Tetragonal CaMgAgInSe4 from first principles

CaMgAgInSe4 was built from Mg2AgInSe4 (I-42m) by replacing 50% of the Mg by Ca in an ordered pattern.

HSE06: hybrid DFT (VASP), gave the structure
r2SCAN: meta-GGA DFT (VASP), relaxed for itself
PET-MAD-S 1.6: machine-learned potential, relaxed for itself
SCAN: meta-GGA DFT (GPAW), at the HSE06 geometry

Computing times, on virtual CPUs of a shared Intel Xeon server
Method | k-points | One run
HSE06 (VASP) | 2×2×2 | not given
r2SCAN (VASP) | 6×6×6 | not given
SCAN (GPAW) | 6×6×6 | 6.5 min on 4 CPUs
TPSSh (VASP) | 3×3×3 | not given
PET-MAD-S 1.6 | n/a | under 1 s on 1 CPU
One run is the wall time to compute the 8-atom cell from scratch, at fixed geometry with those k-points, plus any analysis of its bands, orbitals and charges, which differs between methods. Semilocal runs correct the energies, forces and stresses of HSE06 (VASP) and TPSSh (VASP) for a coarse k-mesh, and a single run's time leaves them out.

The HSE06 k-mesh is coarse, which can put its gap about 0.1 eV off.

data_CaMgAgInSe4
_symmetry_space_group_name_H-M 'I-4'
_symmetry_Int_Tables_number 82
_cell_length_a 6.308
_cell_length_b 6.308
_cell_length_c 11.832
_cell_angle_alpha 90
_cell_angle_beta 90
_cell_angle_gamma 90
loop_
_atom_site_label
_atom_site_fract_x
_atom_site_fract_y
_atom_site_fract_z
Ca1 0.5 0 0.25
Mg1 0 0.5 0.25
Se1 0.24 0.2759 0.1214
Ag1 0 0 0
In1 0 0 0.5

Ca has 4 Se at 2.83 Å; Mg has 4 Se at 2.57 Å; In has 4 Se at 2.60 Å.

Band gap (eV): HSE06 gives 2.31, r2SCAN gives 1.72, SCAN gives 1.67
Formation energy (eV/atom): HSE06 gives −1.109, r2SCAN gives −1.124, PET-MAD-S 1.6 gives −1.123
Volume per atom (Å³): HSE06 gives 29.43, r2SCAN gives 29.24, PET-MAD-S 1.6 gives 29.19
Bulk modulus (GPa): HSE06 gives 42, r2SCAN gives 45, PET-MAD-S 1.6 gives 43
Harmonic-mean electron mass (m_e): r2SCAN gives 0.195
Harmonic-mean hole mass (m_e): r2SCAN gives 0.74

In HSE06 the gap is direct; the valence edge is mainly Se p and Ag d. N12 in the program VASP disagrees on the formation energy, giving −0.819 eV/atom.

At 0 K, PBEsol in the program VASP finds no imaginary vibration at the zone centre.